Computed properties of MgCoPtSi2 (C2/m)

MgCoPtSi2 was derived from MgNi2Si2 (Cmcm) by replacing Ni by Pt, then making a 1 + 1 superlattice of Pt and Co (001) planes (on the ordered crystal's own axes).

Method
VASP relaxed the cell in r2SCAN, with PBE PAW potentials (Mg, Si, Co, Pt), a 450 eV cutoff, Gaussian smearing of 0.1 eV. That geometry also served for the hybrid HSE06 (VASP). A copy was also relaxed with PBEsol (VASP) and the machine-learned potential PET-OMat-S.

Computing times, on virtual CPUs of a shared AMD EPYC server
Method | k-points | One run
r2SCAN (VASP) | 8×8×4 | not given
r2SCAN (GPAW) | 8×8×4 | 4.9 min on 8 CPUs
PBEsol (VASP) | 8×8×4 | not given
M11-L (VASP) | 8×8×4 | not given
SCAN (VASP) | 8×8×4 | not given
HSE06 (VASP) | 8×8×4 | not given
M06-SX (VASP) | 8×8×4 | not given
PET-OMat-S | n/a | under 1 s on 1 CPU
PBEsol+DMFT (w2dynamics) | 8×8×4 | not given
One run is the wall time to compute the 10-atom cell from scratch, at fixed geometry with those k-points, plus any analysis of its bands, orbitals and charges, which differs between methods. HSE06 (VASP) takes its exact exchange from every second k-point along each axis. M06-SX (VASP) takes its exact exchange from every second k-point along each axis. DMFT's k-points and times are for primitive cells, which can have fewer atoms, and one run covers its bands and all the iterations of its loop.

The properties listed below are for a state with no moment on Co. HSE06 tends to make a metal's bands too wide and its moments too large, so a GGA is often nearer to measurement. The density of states is a broadened average over interpolated bands, and can be 20% or more from the value at the Fermi level itself.

Structure
The crystal is monoclinic (C2/m). Its primitive cell in fractional coordinates:
a, b, c = 4.276, 4.276, 8.491 Å; α, β, γ = 91°, 91°, 102.92°
Mg 0.7912 0.7912 0.2352
Mg 0.2088 0.2088 0.7648
Si 0.6873 0.6873 0.622
Si 0.3127 0.3127 0.378
Si 0.3082 0.3082 0.0863
Si 0.6918 0.6918 0.9137
Co 0.7878 0.2122 0
Co 0.2122 0.7878 0
Pt 0.2087 0.7913 0.5
Pt 0.7913 0.2087 0.5

Stability
At 0 K, PET-OMat-S finds it unstable against strain.

Properties
Property | Method and value
Formation energy (eV/atom) | r2SCAN gives −0.431, PBEsol gives −0.510, PET-OMat-S gives −0.483
Volume per atom (Å³) | r2SCAN gives 15.13, PBEsol gives 15.05, PET-OMat-S gives 15.39
Density of states within 0.4 eV of E_F (states/eV per atom) | r2SCAN gives 0.47, HSE06 gives 0.30, PBEsol gives 0.51

It has no band gap in r2SCAN. It has none in HSE06 or M06-SX either. Dynamical mean-field theory (PBEsol+DMFT in w2dynamics; U = 7.3 eV and J = 0.88 eV on Co d) describes the paramagnet at 600 K. Such results depend on U and J. The paramagnet is a Fermi liquid. It has a mass enhancement of 1.3 and no large unscreened d moment.